Relaxed structures: MnPt3

Hydrostatic pressure was applied to MnPt3. The atoms and the lattice relaxed at each pressure.

MnPt3 (Pm-3m), at 3 GPa, spin-polarized, relaxed in PBEsol (VASP):
{"group": "Pm-3m", "cell": {"a": 3.857}, "sites": [["Mn", "1a", 0, 0, 0], ["Pt", "3c", 0, 0.5, 0.5]]}

MnPt3 (Pm-3m), at 3 GPa, spin-polarized, relaxed in LDA (GPAW):
{"group": "Pm-3m", "cell": {"a": 3.824}, "sites": [["Mn", "1a", 0, 0, 0], ["Pt", "3c", 0, 0.5, 0.5]]}

MnPt3 (Pm-3m), at 3 GPa, spin-polarized, relaxed in r2SCAN (VASP):
{"group": "Pm-3m", "cell": {"a": 3.895}, "sites": [["Mn", "1a", 0, 0, 0], ["Pt", "3c", 0, 0.5, 0.5]]}

MnPt3 (Pm-3m), at 6 GPa, spin-polarized, relaxed in PBEsol (VASP):
{"group": "Pm-3m", "cell": {"a": 3.843}, "sites": [["Mn", "1a", 0, 0, 0], ["Pt", "3c", 0, 0.5, 0.5]]}

MnPt3 (Pm-3m), at 6 GPa, spin-polarized, relaxed in LDA (GPAW):
{"group": "Pm-3m", "cell": {"a": 3.811}, "sites": [["Mn", "1a", 0, 0, 0], ["Pt", "3c", 0, 0.5, 0.5]]}

MnPt3 (Pm-3m), at 6 GPa, spin-polarized, relaxed in r2SCAN (VASP):
{"group": "Pm-3m", "cell": {"a": 3.88}, "sites": [["Mn", "1a", 0, 0, 0], ["Pt", "3c", 0, 0.5, 0.5]]}

MnPt3 (Pm-3m), at 12 GPa, spin-polarized, relaxed in PBEsol (VASP):
{"group": "Pm-3m", "cell": {"a": 3.817}, "sites": [["Mn", "1a", 0, 0, 0], ["Pt", "3c", 0, 0.5, 0.5]]}

MnPt3 (Pm-3m), at 12 GPa, spin-polarized, relaxed in LDA (GPAW):
{"group": "Pm-3m", "cell": {"a": 3.787}, "sites": [["Mn", "1a", 0, 0, 0], ["Pt", "3c", 0, 0.5, 0.5]]}

MnPt3 (Pm-3m), at 12 GPa, spin-polarized, relaxed in r2SCAN (VASP):
{"group": "Pm-3m", "cell": {"a": 3.852}, "sites": [["Mn", "1a", 0, 0, 0], ["Pt", "3c", 0, 0.5, 0.5]]}
